Relaxed structures: NbMo2RuN4

In NbMo2RuN4, every Mo atom was replaced by Ti, V or W. Each began in the structure of NbMo2RuN4, and the atoms and the lattice relaxed within its symmetry.

NbMo2RuN4 (P3m1), relaxed in SOGGA (VASP):
{"group": "P3m1", "cell": {"a": 2.863, "c": 11.176}, "sites": [["Mo", "1a", 0, 0, 0.5017], ["Mo", "1a", 0, 0, 0.7524], ["N", "1b", "1/3", "2/3", 0.1185], ["N", "1b", "1/3", "2/3", 0.3741], ["N", "1c", "2/3", "1/3", 0.6315], ["N", "1c", "2/3", "1/3", 0.8672], ["Nb", "1a", 0, 0, 0.248], ["Ru", "1a", 0, 0, 0.0065]]}

NbTi2RuN4 (P3m1), relaxed in SOGGA (VASP):
{"group": "P3m1", "cell": {"a": 2.896, "c": 10.755}, "sites": [["N", "1b", "1/3", "2/3", 0.122], ["N", "1b", "1/3", "2/3", 0.381], ["N", "1c", "2/3", "1/3", 0.6241], ["N", "1c", "2/3", "1/3", 0.8703], ["Nb", "1a", 0, 0, 0.2491], ["Ru", "1a", 0, 0, 0.9951], ["Ti", "1a", 0, 0, 0.5056], ["Ti", "1a", 0, 0, 0.7529]]}

NbTi2RuN4 (P3m1), relaxed in r2SCAN (our DFT code):
{"group": "P3m1", "cell": {"a": 2.937, "c": 10.777}, "sites": [["N", "1b", "1/3", "2/3", 0.1191], ["N", "1b", "1/3", "2/3", 0.3825], ["N", "1c", "2/3", "1/3", 0.6224], ["N", "1c", "2/3", "1/3", 0.8665], ["Nb", "1a", 0, 0, 0.2498], ["Ru", "1a", 0, 0, 0.9972], ["Ti", "1a", 0, 0, 0.5067], ["Ti", "1a", 0, 0, 0.7559]]}

NbV2RuN4 (P3m1), relaxed in SOGGA (VASP):
{"group": "P3m1", "cell": {"a": 2.817, "c": 10.729}, "sites": [["N", "1b", "1/3", "2/3", 0.1231], ["N", "1b", "1/3", "2/3", 0.3868], ["N", "1c", "2/3", "1/3", 0.6278], ["N", "1c", "2/3", "1/3", 0.8616], ["Nb", "1a", 0, 0, 0.2521], ["Ru", "1a", 0, 0, 0.9925], ["V", "1a", 0, 0, 0.5072], ["V", "1a", 0, 0, 0.7488]]}

NbV2RuN4 (P3m1), relaxed in r2SCAN (our DFT code):
{"group": "P3m1", "cell": {"a": 2.853, "c": 10.756}, "sites": [["N", "1b", "1/3", "2/3", 0.1224], ["N", "1b", "1/3", "2/3", 0.3875], ["N", "1c", "2/3", "1/3", 0.6268], ["N", "1c", "2/3", "1/3", 0.8614], ["Nb", "1a", 0, 0, 0.2523], ["Ru", "1a", 0, 0, 0.9929], ["V", "1a", 0, 0, 0.5076], ["V", "1a", 0, 0, 0.7492]]}

NbW2RuN4 (P3m1), relaxed in SOGGA (VASP):
{"group": "P3m1", "cell": {"a": 2.865, "c": 11.323}, "sites": [["N", "1b", "1/3", "2/3", 0.1159], ["N", "1b", "1/3", "2/3", 0.3739], ["N", "1c", "2/3", "1/3", 0.6323], ["N", "1c", "2/3", "1/3", 0.8648], ["Nb", "1a", 0, 0, 0.2476], ["Ru", "1a", 0, 0, 0.012], ["W", "1a", 0, 0, 0.5006], ["W", "1a", 0, 0, 0.7528]]}

NbW2RuN4 (P3m1), relaxed in r2SCAN (our DFT code):
{"group": "P3m1", "cell": {"a": 2.889, "c": 11.409}, "sites": [["N", "1b", "1/3", "2/3", 0.1146], ["N", "1b", "1/3", "2/3", 0.3746], ["N", "1c", "2/3", "1/3", 0.6335], ["N", "1c", "2/3", "1/3", 0.8628], ["Nb", "1a", 0, 0, 0.2479], ["Ru", "1a", 0, 0, 0.0134], ["W", "1a", 0, 0, 0.5008], ["W", "1a", 0, 0, 0.7524]]}

NbTi2RuN4 (P3m1), held on the lattice of NbMo2RuN4, relaxed in PBEsol (our DFT code):
{"group": "P3m1", "cell": {"a": 2.873, "c": 11.202}, "sites": [["N", "1b", "1/3", "2/3", 0.1246], ["N", "1b", "1/3", "2/3", 0.3808], ["N", "1c", "2/3", "1/3", 0.6247], ["N", "1c", "2/3", "1/3", 0.8723], ["Nb", "1a", 0, 0, 0.2494], ["Ru", "1a", 0, 0, 0.9929], ["Ti", "1a", 0, 0, 0.5047], ["Ti", "1a", 0, 0, 0.7505]]}

NbTi2RuN4 (P3m1), held on the lattice of NbMo2RuN4, relaxed in SOGGA (VASP):
{"group": "P3m1", "cell": {"a": 2.863, "c": 11.176}, "sites": [["N", "1b", "1/3", "2/3", 0.1245], ["N", "1b", "1/3", "2/3", 0.3802], ["N", "1c", "2/3", "1/3", 0.625], ["N", "1c", "2/3", "1/3", 0.8729], ["Nb", "1a", 0, 0, 0.2493], ["Ru", "1a", 0, 0, 0.9932], ["Ti", "1a", 0, 0, 0.5045], ["Ti", "1a", 0, 0, 0.7504]]}

NbTi2RuN4 (P3m1), held on the lattice of NbMo2RuN4, relaxed in r2SCAN (our DFT code):
{"group": "P3m1", "cell": {"a": 2.896, "c": 11.276}, "sites": [["N", "1b", "1/3", "2/3", 0.1274], ["N", "1b", "1/3", "2/3", 0.3823], ["N", "1c", "2/3", "1/3", 0.6231], ["N", "1c", "2/3", "1/3", 0.8766], ["Nb", "1a", 0, 0, 0.249], ["Ru", "1a", 0, 0, 0.9899], ["Ti", "1a", 0, 0, 0.5036], ["Ti", "1a", 0, 0, 0.7481]]}
